Relaxed structures: Nb7WCN5

In Nb7WCN5, every Nb atom was replaced by V or Ta. Each began in the structure of Nb7WCN5, and the atoms and the lattice relaxed within its symmetry.

V7WCN5 (Amm2), held on the lattice of Nb7WCN5, spin-polarized, relaxed in PBE (GPAW):
{"group": "Amm2", "cell": {"a": 6.234, "b": 6.174, "c": 8.673}, "sites": [["C", "2b", 0.5, 0, 0.4997], ["N", "2a", 0, 0, 0.0022], ["N", "8f", 0.2523, 0.2492, 0.2501], ["V", "2a", 0, 0, 0.7454], ["V", "2b", 0.5, 0, 0.2786], ["V", "2b", 0.5, 0, 0.7207], ["V", "8f", 0.2224, 0.2228, 0.4976], ["W", "2a", 0, 0, 0.2626]]}
